Relaxed structures from a DFT study of interstitial H in In2O3 (Ia-3)

They can include metastable forms and reference structures, such as a clean host or a free molecule. Learned potentials proposed many of the starting structures, and made any amorphous part.

A periodic cell (HIn32O48, net moment 1 μB), relaxed in DD-RSH-CAM:
81
Lattice="0 0 -10.1568 0 10.1568 0 10.1568 0 0" pbc="T T T"
In 5.083 5.071 -10.152
In 7.597 2.182 -10.145
In 0.004 5.098 -10.133
In 7.619 7.265 -10.15
In 2.562 7.932 -10.131
In 5.099 10.139 -10.147
O 3.661 1.333 -9.198
O 6.492 3.723 -9.181
O 1.425 6.416 -9.165
O 8.748 8.8 -9.183
O 9.19 1.403 -8.821
O 0.978 3.647 -8.82
O 6.058 6.484 -8.806
O 4.116 8.732 -8.801
O 6.425 0.965 -8.739
O 3.735 4.097 -8.74
O 8.814 6.046 -8.732
O 1.351 9.175 -8.746
In 5.085 2.539 -7.974
In 0.004 7.605 -7.966
In 2.207 5.077 -7.615
In 7.275 5.071 -7.614
In 2.891 10.141 -7.629
In 7.954 10.141 -7.627
In 10.155 2.534 -7.29
In 5.084 7.604 -7.27
O 1.364 0.964 -6.496
O 8.811 4.095 -6.486
O 3.736 6.048 -6.488
O 6.425 9.174 -6.49
O 4.134 1.397 -6.445
O 6.049 3.656 -6.424
O 0.981 6.503 -6.414
O 9.167 8.707 -6.439
O 8.75 1.332 -6.054
O 1.415 3.732 -6.059
O 6.5 6.416 -6.048
O 3.659 8.806 -6.047
In 2.616 2.225 -5.167
In 10.152 10.088 -5.153
In 7.6 2.87 -5.09
In 5.091 5.083 -5.075
In 10.156 5.097 -5.088
In 2.55 7.28 -5.071
In 7.604 7.948 -5.072
In 5.072 10.136 -5.077
H 0.188 2.334 -4.255
O 6.458 1.34 -4.108
O 3.682 3.732 -4.114
O 8.741 6.408 -4.096
O 1.424 8.886 -4.082
O 0.789 1.661 -3.909
O 3.639 0.982 -3.68
O 9.242 3.598 -3.742
O 6.452 4.094 -3.663
O 1.35 6.082 -3.66
O 4.11 6.491 -3.726
O 6.049 8.738 -3.726
O 8.82 9.182 -3.676
In 5.074 2.538 -2.879
In 10.151 7.621 -2.871
In 2.884 5.081 -2.54
In 7.961 5.081 -2.537
In 2.265 10.08 -2.485
In 7.275 10.152 -2.544
In 5.103 7.593 -2.189
In 10.123 2.579 -2.037
O 8.812 0.973 -1.402
O 6.048 1.403 -1.352
O 4.103 3.659 -1.353
O 1.346 4.115 -1.389
O 6.431 6.04 -1.41
O 3.771 9.147 -1.393
O 9.189 6.49 -1.341
O 0.997 8.718 -1.334
O 1.433 1.328 -1.061
O 3.67 6.409 -0.968
O 6.515 8.803 -0.974
O 8.712 3.753 -0.946
In 2.559 2.878 -0.002
In 0.001 10.129 -0.001

A periodic cell (HIn32O48, net moment 1 μB), relaxed in DD-RSH-CAM:
81
Lattice="0 0 -10.1568 0 10.1568 0 10.1568 0 0" pbc="T T T"
O 3.691 1.347 -9.207
O 6.492 3.732 -9.192
O 1.414 6.427 -9.194
O 8.74 8.809 -9.189
O 9.171 1.417 -8.814
O 0.956 3.691 -8.815
O 6.048 6.493 -8.817
O 4.109 8.739 -8.817
O 6.428 0.968 -8.749
H 1.466 1.465 -8.697
O 3.726 4.103 -8.749
O 8.804 6.055 -8.749
O 1.348 9.17 -8.745
In 5.082 2.537 -7.974
In 10.155 7.615 -7.969
In 2.189 5.082 -7.625
In 7.27 5.078 -7.626
In 2.893 10.147 -7.62
In 7.961 10.155 -7.623
In 10.148 2.542 -7.27
In 5.077 7.615 -7.278
O 1.348 0.955 -6.472
O 8.804 4.108 -6.498
O 3.728 6.048 -6.501
O 6.424 9.181 -6.5
O 4.104 1.413 -6.438
O 6.049 3.661 -6.435
O 0.971 6.491 -6.431
O 9.18 8.738 -6.431
O 8.74 1.345 -6.055
O 1.414 3.725 -6.059
O 6.492 6.422 -6.057
O 3.665 8.803 -6.054
In 2.538 2.189 -5.081
In 7.615 2.884 -5.086
In 5.076 5.075 -5.087
In 10.156 5.076 -5.085
In 2.537 7.269 -5.084
In 7.615 7.959 -5.085
In 5.079 10.155 -5.086
In 10.152 10.151 -5.077
O 6.495 1.345 -4.115
O 3.662 3.728 -4.114
O 8.74 6.424 -4.113
O 1.414 8.803 -4.107
O 3.732 0.97 -3.671
O 0.969 1.413 -3.735
O 9.182 3.662 -3.739
O 6.423 4.105 -3.671
O 1.346 6.047 -3.669
O 4.106 6.491 -3.74
O 6.05 8.739 -3.739
O 8.807 9.181 -3.668
In 5.079 2.536 -2.893
In 10.156 7.615 -2.891
In 2.885 5.076 -2.548
In 7.96 5.077 -2.548
In 2.194 10.154 -2.547
In 7.272 10.155 -2.547
In -0.001 2.54 -2.202
In 5.078 7.614 -2.203
O 8.81 0.973 -1.423
O 6.056 1.413 -1.359
O 4.109 3.665 -1.359
O 1.346 4.108 -1.423
O 6.425 6.049 -1.423
O 9.182 6.494 -1.356
O 0.974 8.739 -1.353
O 3.732 9.178 -1.424
O 1.419 1.348 -0.992
O 8.738 3.732 -0.984
O 3.662 6.423 -0.981
O 6.495 8.807 -0.981
In 7.616 2.194 -0.008
In 2.543 2.893 -0.015
In 5.077 5.078 -0.007
In 10.152 5.085 -0.012
In 7.616 7.272 -0.007
In 2.54 7.96 -0.007
In -0.001 10.155 -0.007
In 5.086 10.151 -0.011
